Relaxed structures: GeSi5N8

In GeSi5N8, one Si atom in 10 (site 2 of 5) was replaced by Ga or Bi. All runs used one cell of 28 atoms, in which the atoms and the lattice relaxed.

Ga substituting for Si (site 2 of 5) in GeSi5N8 (Pm), 1 in 10, spin-polarized, relaxed in PBEsol (VASP):
28
Lattice="0 -5.9172 0 7.7916 0 0.0016 -3.8943 2.9586 6.6854" pbc="T T T"
N 5.304 -2.954 0.201
N 5.304 -0.005 0.201
Si 5.313 -4.438 1.15
Si 5.242 -1.479 1.154
Si 2.262 -1.479 1.526
Ga 2.293 -4.438 1.557
N 1.439 -2.864 2.029
N 1.439 -0.094 2.029
N -1.039 -4.438 2.086
N -1.191 -1.479 2.212
N 3.871 -1.479 2.236
N 4.028 -4.438 2.287
Ge -0.227 -2.942 2.689
Ge -0.227 -0.017 2.689
Si 4.112 -1.479 3.987
Si 4.13 1.479 4.003
N 0.013 -2.989 4.51
N 4.935 -2.957 4.499
N 0.013 0.031 4.51
N 4.935 -0.001 4.499
N 2.5 -1.479 4.722
N 2.504 1.479 4.696
Si 1.639 -2.964 5.146
Si 1.639 0.005 5.146
Si -1.415 -2.959 5.512
Si -1.415 0 5.512
N -1.409 -1.479 6.368
N -1.432 1.479 6.465

Bi substituting for Si (site 2 of 5) in GeSi5N8 (Pm), 1 in 10, spin-polarized, relaxed in PBEsol (VASP) (doubtful):
28
Lattice="0 -6.0231 0 7.8952 0 -0.0449 -3.9856 3.0116 6.6905" pbc="T T T"
N 5.4 -2.995 0.183
N 5.4 -0.016 0.183
Si 5.438 -4.517 1.101
Si 5.203 -1.506 1.133
Si 2.23 -1.506 1.412
Bi 2.248 -4.517 1.749
N 1.136 -2.737 1.705
N 1.136 -0.275 1.705
N -1.014 -4.517 2.073
N 3.797 -1.506 2.216
N 6.466 -1.506 2.324
N 4.295 -4.517 2.361
Ge -0.357 -2.949 2.691
Ge -0.357 -0.063 2.691
Si 4.17 -1.506 3.982
Si 4.268 1.506 4.077
N 0.049 -3.035 4.469
N 0.049 0.024 4.469
N 5.006 -2.99 4.551
N 5.006 -0.022 4.551
N 2.552 1.506 4.643
N 2.528 -1.506 4.707
Si 1.665 -3.012 5.133
Si 1.665 0 5.133
Si -1.366 -3.001 5.498
Si -1.366 -0.01 5.498
N -1.287 -1.506 6.349
N -1.335 1.506 6.408
